Relaxed structures: FePt2Ni9

A uniaxial stress strained FePt2Ni9 along [001]. Positive strain is tensile. The atoms and the rest of the lattice relaxed, so that the only stress is the imposed one.

FePt2Ni9 (P4/mmm), spin-polarized, relaxed in PBE (VASP):
{"group": "P4/mmm", "cell": {"a": 3.622, "c": 10.835}, "sites": [["Fe", "1a", 0, 0, 0], ["Ni", "1c", 0.5, 0.5, 0], ["Ni", "2e", 0, 0.5, 0.5], ["Ni", "2h", 0.5, 0.5, 0.3267], ["Ni", "4i", 0, 0.5, 0.1577], ["Pt", "2g", 0, 0, 0.3314]]}

FePt2Ni9 (P4/mmm), -2% uniaxial strain along [001], spin-polarized, relaxed in PBE (VASP):
{"group": "P4/mmm", "cell": {"a": 3.65, "c": 10.618}, "sites": [["Fe", "1a", 0, 0, 0], ["Ni", "1c", 0.5, 0.5, 0], ["Ni", "2e", 0, 0.5, 0.5], ["Ni", "2h", 0.5, 0.5, 0.3274], ["Ni", "4i", 0, 0.5, 0.1574], ["Pt", "2g", 0, 0, 0.331]]}

FePt2Ni9 (P4/mmm), -1% uniaxial strain along [001], spin-polarized, relaxed in PBE (VASP):
{"group": "P4/mmm", "cell": {"a": 3.635, "c": 10.726}, "sites": [["Fe", "1a", 0, 0, 0], ["Ni", "1c", 0.5, 0.5, 0], ["Ni", "2e", 0, 0.5, 0.5], ["Ni", "2h", 0.5, 0.5, 0.3271], ["Ni", "4i", 0, 0.5, 0.1576], ["Pt", "2g", 0, 0, 0.3312]]}

FePt2Ni9 (P4/mmm), +1% uniaxial strain along [001], spin-polarized, relaxed in PBE (VASP):
{"group": "P4/mmm", "cell": {"a": 3.608, "c": 10.943}, "sites": [["Fe", "1a", 0, 0, 0], ["Ni", "1c", 0.5, 0.5, 0], ["Ni", "2e", 0, 0.5, 0.5], ["Ni", "2h", 0.5, 0.5, 0.3263], ["Ni", "4i", 0, 0.5, 0.1579], ["Pt", "2g", 0, 0, 0.3317]]}

FePt2Ni9 (P4/mmm), +2% uniaxial strain along [001], spin-polarized, relaxed in PBE (VASP):
{"group": "P4/mmm", "cell": {"a": 3.596, "c": 11.051}, "sites": [["Fe", "1a", 0, 0, 0], ["Ni", "1c", 0.5, 0.5, 0], ["Ni", "2e", 0, 0.5, 0.5], ["Ni", "2h", 0.5, 0.5, 0.3257], ["Ni", "4i", 0, 0.5, 0.158], ["Pt", "2g", 0, 0, 0.332]]}

FePt2Ni9 (P4/mmm), +2% uniaxial strain along [001], other dimensions held, spin-polarized, relaxed in PBE (VASP):
{"group": "P4/mmm", "cell": {"a": 3.622, "c": 11.051}, "sites": [["Fe", "1a", 0, 0, 0], ["Ni", "1c", 0.5, 0.5, 0], ["Ni", "2e", 0, 0.5, 0.5], ["Ni", "2h", 0.5, 0.5, 0.326], ["Ni", "4i", 0, 0.5, 0.1581], ["Pt", "2g", 0, 0, 0.3319]]}
